Relaxed structures: TiTa2VC2

In TiTa2VC2, every Ti atom was replaced by Nb, Mo or Hf. Each began in the structure of TiTa2VC2, and the atoms and the lattice relaxed within its symmetry.

TiTa2VC2 (Pm), relaxed in PBEsol:
{"group": "Pm", "cell": {"a": 4.813, "b": 3.059, "c": 5.15, "beta": 95.79}, "sites": [["C", "1a", 0.9928, 0, 0.9947], ["C", "1b", 0.9984, 0.5, 0.5043], ["Ta", "1a", 0.2642, 0, 0.6943], ["Ta", "1a", 0.7404, 0, 0.3083], ["Ti", "1b", 0.242, 0.5, 0.1874], ["V", "1b", 0.7622, 0.5, 0.811]]}

TiTa2VC2 (Pm), relaxed in r2SCAN+SOC:
{"group": "Pm", "cell": {"a": 4.832, "b": 3.066, "c": 5.196, "beta": 94.54}, "sites": [["C", "1a", 0.9925, 0, 0.9946], ["C", "1b", 0.9984, 0.5, 0.5045], ["Ta", "1a", 0.2642, 0, 0.6897], ["Ta", "1a", 0.7406, 0, 0.3126], ["Ti", "1b", 0.2433, 0.5, 0.1828], ["V", "1b", 0.7611, 0.5, 0.8158]]}

NbTa2VC2 (Pm), relaxed in PBEsol:
{"group": "Pm", "cell": {"a": 4.84, "b": 3.058, "c": 5.259, "beta": 90.85}, "sites": [["C", "1a", 0.9869, 0, 0.9926], ["C", "1b", 0.9966, 0.5, 0.5072], ["Nb", "1b", 0.2493, 0.5, 0.1668], ["Ta", "1a", 0.2606, 0, 0.6736], ["Ta", "1a", 0.7436, 0, 0.33], ["V", "1b", 0.763, 0.5, 0.8299]]}

NbTa2VC2 (Pm), relaxed in r2SCAN+SOC:
{"group": "Pm", "cell": {"a": 4.864, "b": 3.072, "c": 5.294, "beta": 90.53}, "sites": [["C", "1a", 0.9866, 0, 0.9927], ["C", "1b", 0.9963, 0.5, 0.5071], ["Nb", "1b", 0.2515, 0.5, 0.1655], ["Ta", "1a", 0.2597, 0, 0.6723], ["Ta", "1a", 0.7447, 0, 0.3312], ["V", "1b", 0.7612, 0.5, 0.8311]]}

MoTa2VC2 (Pm), relaxed in PBEsol:
{"group": "Pm", "cell": {"a": 4.746, "b": 3.035, "c": 5.229, "beta": 91.41}, "sites": [["C", "1a", 0.9903, 0, 0.994], ["C", "1b", 0.9979, 0.5, 0.5057], ["Mo", "1b", 0.2417, 0.5, 0.1704], ["Ta", "1a", 0.265, 0, 0.6775], ["Ta", "1a", 0.7387, 0, 0.3256], ["V", "1b", 0.7664, 0.5, 0.8268]]}

MoTa2VC2 (Pm), relaxed in r2SCAN+SOC:
{"group": "Pm", "cell": {"a": 4.767, "b": 3.052, "c": 5.253, "beta": 91.38}, "sites": [["C", "1a", 0.9897, 0, 0.9938], ["C", "1b", 0.9974, 0.5, 0.5061], ["Mo", "1b", 0.244, 0.5, 0.1705], ["Ta", "1a", 0.2649, 0, 0.6779], ["Ta", "1a", 0.7388, 0, 0.325], ["V", "1b", 0.7652, 0.5, 0.8267]]}

HfTa2VC2 (Pm), relaxed in PBEsol:
{"group": "Pm", "cell": {"a": 4.91, "b": 3.063, "c": 5.354, "beta": 91.55}, "sites": [["C", "1a", 0.9819, 0, 0.009], ["C", "1b", 0.9955, 0.5, 0.4902], ["Hf", "1b", 0.2604, 0.5, 0.8437], ["Ta", "1a", 0.2513, 0, 0.3361], ["Ta", "1a", 0.7514, 0, 0.6596], ["V", "1b", 0.7596, 0.5, 0.1615]]}

HfTa2VC2 (Pm), relaxed in r2SCAN+SOC:
{"group": "Pm", "cell": {"a": 4.931, "b": 3.088, "c": 5.376, "beta": 91.03}, "sites": [["C", "1a", 0.9823, 0, 0.0093], ["C", "1b", 0.9954, 0.5, 0.4901], ["Hf", "1b", 0.261, 0.5, 0.8416], ["Ta", "1a", 0.2514, 0, 0.3349], ["Ta", "1a", 0.7521, 0, 0.6616], ["V", "1b", 0.7579, 0.5, 0.1625]]}

HfTa2VC2 (Pm), held on the lattice of TiTa2VC2, relaxed in r2SCAN:
{"group": "Pm", "cell": {"a": 4.834, "b": 3.068, "c": 5.196, "beta": 94.67}, "sites": [["C", "1a", 0.9804, 0, 0.9876], ["C", "1b", 0.9958, 0.5, 0.5107], ["Hf", "1b", 0.2577, 0.5, 0.182], ["Ta", "1a", 0.263, 0, 0.6893], ["Ta", "1a", 0.7486, 0, 0.3171], ["V", "1b", 0.7544, 0.5, 0.8132]]}

HfTa2VC2 (Pm), held on the lattice of TiTa2VC2, relaxed in PBEsol:
{"group": "Pm", "cell": {"a": 4.812, "b": 3.059, "c": 5.149, "beta": 95.81}, "sites": [["C", "1a", 0.9804, 0, 0.987], ["C", "1b", 0.9958, 0.5, 0.5107], ["Hf", "1b", 0.2566, 0.5, 0.1863], ["Ta", "1a", 0.2633, 0, 0.6938], ["Ta", "1a", 0.7488, 0, 0.3132], ["V", "1b", 0.7552, 0.5, 0.8091]]}

HfTa2VC2 (Pm), held on the lattice of TiTa2VC2, relaxed in r2SCAN+SOC:
{"group": "Pm", "cell": {"a": 4.831, "b": 3.067, "c": 5.196, "beta": 94.54}, "sites": [["C", "1a", 0.9806, 0, 0.9878], ["C", "1b", 0.9959, 0.5, 0.5106], ["Hf", "1b", 0.2575, 0.5, 0.1814], ["Ta", "1a", 0.2629, 0, 0.6886], ["Ta", "1a", 0.7486, 0, 0.3178], ["V", "1b", 0.7544, 0.5, 0.8139]]}
